Relaxed structures: Ta4As3P

The amount of Ge in Ta4As3P was varied, by putting it in place of one P atom in cells of 48 and 32 atoms. In each cell the atoms and the lattice relaxed.

Ta4As3P (C2), relaxed in r2SCAN:
{"group": "C2", "cell": {"a": 4.829, "b": 11.62, "c": 4.829, "beta": 90.18}, "sites": [["As", "2a", 0, 0.9165, 0], ["As", "4c", 0.2473, 0.6672, 0.7524], ["P", "2b", 0, 0.4182, 0.5], ["Ta", "2a", 0, 0.4974, 0], ["Ta", "2b", 0, 0.9982, 0.5], ["Ta", "4c", 0.244, 0.2524, 0.7444]]}

Ta4As3P (C2), relaxed in r2SCAN+D3(BJ)-ATM:
{"group": "C2", "cell": {"a": 4.817, "b": 11.579, "c": 4.816, "beta": 90.19}, "sites": [["As", "2b", 0, 0.4165, 0.5], ["As", "4c", 0.2473, 0.1673, 0.2524], ["P", "2a", 0, 0.9182, 0], ["Ta", "2a", 0, 0.4982, 0], ["Ta", "2b", 0, 0.9974, 0.5], ["Ta", "4c", 0.244, 0.7524, 0.2444]]}

Ge substituting for P in Ta4As3P (C2), 16.7% Ge, relaxed in r2SCAN:
{"group": "C2", "cell": {"a": 17.446, "b": 11.622, "c": 9.68, "beta": 123.68}, "sites": [["As", "4c", 0.0002, 0.7497, 0.2504], ["As", "4c", 0.0823, 0.4993, 0.708], ["As", "4c", 0.0828, 0.5014, 0.2088], ["As", "4c", 0.084, 0.001, 0.4586], ["As", "4c", 0.0847, 0.0001, 0.9604], ["As", "4c", 0.1658, 0.2506, 0.4172], ["As", "4c", 0.1667, 0.2491, 0.9168], ["As", "4c", 0.2487, 0.002, 0.3759], ["As", "4c", 0.2498, 0.5, 0.1229], ["Ge", "2b", 0, 0.2523, 0.5], ["P", "2a", 0, 0.2508, 0], ["P", "4c", 0.1655, 0.7513, 0.1654], ["P", "4c", 0.1665, 0.7517, 0.6661], ["Ta", "2a", 0, 0.8308, 0], ["Ta", "2b", 0, 0.8313, 0.5], ["Ta", "4c", 0.0006, 0.3312, 0.756], ["Ta", "4c", 0.0809, 0.0864, 0.2044], ["Ta", "4c", 0.0831, 0.083, 0.7082], ["Ta", "4c", 0.0852, 0.5863, 0.9628], ["Ta", "4c", 0.0855, 0.5866, 0.4636], ["Ta", "4c", 0.1665, 0.8303, 0.9161], ["Ta", "4c", 0.1667, 0.3308, 0.1671], ["Ta", "4c", 0.1669, 0.8307, 0.4167], ["Ta", "4c", 0.1708, 0.3323, 0.6715], ["Ta", "4c", 0.2476, 0.5861, 0.8692], ["Ta", "4c", 0.2482, 0.5864, 0.3693]]}

Ge substituting for P in Ta4As3P (C2), 16.7% Ge, relaxed in PBE:
{"group": "C2", "cell": {"a": 17.544, "b": 11.646, "c": 9.734, "beta": 123.69}, "sites": [["As", "4c", 0.0002, 0.2502, 0.75], ["As", "4c", 0.0821, 0.5006, 0.4562], ["As", "4c", 0.0827, 0.4983, 0.9566], ["As", "4c", 0.0841, 0.9989, 0.7095], ["As", "4c", 0.0849, 0.9999, 0.2091], ["As", "4c", 0.1657, 0.7493, 0.9141], ["As", "4c", 0.1668, 0.7509, 0.4166], ["As", "4c", 0.2485, 0.9978, 0.121], ["As", "4c", 0.2498, 0.5, 0.3769], ["Ge", "2b", 0, 0.7472, 0.5], ["P", "2a", 0, 0.749, 0], ["P", "4c", 0.1654, 0.2484, 0.1655], ["P", "4c", 0.1666, 0.248, 0.667], ["Ta", "2a", 0, 0.1695, 0], ["Ta", "2b", 0, 0.1689, 0.5], ["Ta", "4c", 0.0007, 0.6689, 0.2449], ["Ta", "4c", 0.0807, 0.9137, 0.9574], ["Ta", "4c", 0.083, 0.9173, 0.458], ["Ta", "4c", 0.0853, 0.4138, 0.2075], ["Ta", "4c", 0.0857, 0.4135, 0.7074], ["Ta", "4c", 0.1665, 0.1701, 0.4169], ["Ta", "4c", 0.1667, 0.6695, 0.1662], ["Ta", "4c", 0.167, 0.1696, 0.9172], ["Ta", "4c", 0.1711, 0.6677, 0.6702], ["Ta", "4c", 0.2474, 0.414, 0.6259], ["Ta", "4c", 0.248, 0.4136, 0.1273]]}

Ge substituting for P in Ta4As3P (C2), 16.7% Ge, relaxed in r2SCAN+D3(BJ)-ATM:
{"group": "C2", "cell": {"a": 17.401, "b": 11.58, "c": 9.655, "beta": 123.68}, "sites": [["As", "4c", 0.0002, 0.2501, 0.75], ["As", "4c", 0.0822, 0.5006, 0.4565], ["As", "4c", 0.0828, 0.4985, 0.9569], ["As", "4c", 0.084, 0.999, 0.7093], ["As", "4c", 0.0847, 0.9999, 0.209], ["As", "4c", 0.1658, 0.7493, 0.9145], ["As", "4c", 0.1667, 0.7508, 0.4167], ["As", "4c", 0.2487, 0.998, 0.1215], ["As", "4c", 0.2498, 0.5, 0.3766], ["Ge", "2b", 0, 0.7476, 0.5], ["P", "2a", 0, 0.7491, 0], ["P", "4c", 0.1656, 0.2486, 0.1657], ["P", "4c", 0.1666, 0.2483, 0.6669], ["Ta", "2a", 0, 0.1692, 0], ["Ta", "2b", 0, 0.1686, 0.5], ["Ta", "4c", 0.0006, 0.6687, 0.2453], ["Ta", "4c", 0.0809, 0.9138, 0.9575], ["Ta", "4c", 0.0831, 0.9171, 0.458], ["Ta", "4c", 0.0851, 0.4139, 0.2076], ["Ta", "4c", 0.0855, 0.4136, 0.7075], ["Ta", "4c", 0.1665, 0.1697, 0.4169], ["Ta", "4c", 0.1667, 0.6692, 0.1663], ["Ta", "4c", 0.1669, 0.1693, 0.917], ["Ta", "4c", 0.1707, 0.6677, 0.6699], ["Ta", "4c", 0.2476, 0.414, 0.6259], ["Ta", "4c", 0.2482, 0.4136, 0.1271]]}

Ge substituting for P in Ta4As3P (C2), 25% Ge, relaxed in r2SCAN:
32
Lattice="5.1325 -1.7115 5.8178 -5.1325 1.7115 5.8178 -6.8461 -6.8544 0" pbc="T T T"
As -3.425 -3.425 0.947
As -6.856 -6.843 0.973
Ta -5.135 -6.854 2.943
Ta -5.098 -3.477 2.931
Ta -1.712 -3.427 2.932
Ta -1.719 -0.002 2.945
P -3.408 -5.151 3.865
As -6.848 -5.143 3.885
As -3.439 -1.715 3.873
P -0.016 -1.703 3.865
Ta -3.413 -6.814 5.784
Ta -10.262 -3.465 5.788
Ta -3.427 -3.469 5.778
Ta -6.846 -3.425 5.813
Ta 0.003 -3.384 5.778
Ta -3.427 0.035 5.788
Ta -0.012 -0.039 5.784
As -8.547 -5.153 6.791
As -5.149 -5.155 6.774
As -1.691 -5.132 6.793
As -5.131 -1.717 6.765
As -1.733 -1.721 6.793
As 1.725 -1.699 6.774
Ta -3.454 -5.183 8.74
Ta -3.459 -1.665 8.748
Ta 0.03 -1.67 8.74
Ta -6.837 -5.14 8.763
P -5.135 -6.854 9.692
As -5.117 -3.426 9.691
Ge -1.712 -3.427 9.66
As -1.708 0.001 9.703
Ta -1.711 -1.717 11.63

Ge substituting for P in Ta4As3P (C2), 25% Ge, relaxed in PBE:
32
Lattice="5.1623 -1.7221 5.8263 -5.1623 1.7221 5.8263 -6.8853 -6.8952 0" pbc="T T T"
As -3.446 -3.444 0.945
As -6.897 -6.883 0.974
Ta -5.124 -3.503 2.939
Ta -1.722 -3.447 2.939
Ta -5.164 -6.895 2.951
Ta -1.731 0 2.955
As -6.888 -5.174 3.89
P -3.425 -5.183 3.867
As -3.461 -1.726 3.878
P -0.019 -1.712 3.867
Ta -3.43 -6.852 5.793
Ta -10.321 -3.488 5.797
Ta -3.446 -3.494 5.787
Ta -6.886 -3.445 5.823
Ta 0.003 -3.4 5.787
Ta -6.882 -0.005 5.823
Ta -3.447 0.038 5.797
Ta -0.013 -0.042 5.793
As -8.594 -5.184 6.8
As -5.181 -5.187 6.781
As -1.697 -5.163 6.802
As -5.16 -1.728 6.771
As -1.747 -1.731 6.802
As 1.737 -1.707 6.781
Ta -6.875 -5.172 8.781
Ta -3.477 -5.219 8.754
Ta -3.482 -1.669 8.765
Ta 0.033 -1.676 8.754
P -5.164 -6.895 9.704
As -5.145 -3.446 9.704
Ge -1.722 -3.447 9.668
As -1.718 0.002 9.716

Ge substituting for P in Ta4As3P (C2), 25% Ge, relaxed in r2SCAN+D3(BJ)-ATM:
32
Lattice="5.1181 -1.7072 5.7978 -5.1181 1.7072 5.7978 -6.827 -6.8375 0" pbc="T T T"
As -3.416 -3.416 0.943
As -6.837 -6.826 0.969
Ta -5.121 -6.837 2.932
Ta -5.084 -3.468 2.921
Ta -1.707 -3.418 2.921
Ta -1.714 -0.002 2.935
As -6.829 -5.13 3.871
P -3.398 -5.138 3.851
As -3.43 -1.711 3.86
P -0.016 -1.699 3.851
Ta -3.403 -6.798 5.765
Ta -10.234 -3.456 5.768
Ta -3.417 -3.46 5.76
Ta -6.827 -3.417 5.794
Ta 0.003 -3.376 5.76
Ta -6.824 -0.005 5.794
Ta -3.417 0.034 5.768
Ta -0.012 -0.039 5.765
As -5.117 -1.713 6.741
As -8.523 -5.141 6.767
As -5.135 -5.142 6.751
As -1.686 -5.12 6.769
As -1.728 -1.716 6.769
As 1.72 -1.694 6.751
Ta -3.444 -5.17 8.71
Ta -6.819 -5.128 8.733
Ta -3.449 -1.661 8.719
Ta 0.03 -1.666 8.71
Ge -1.707 -3.418 9.627
P -5.121 -6.837 9.658
As -5.103 -3.418 9.657
As -1.704 0.001 9.669
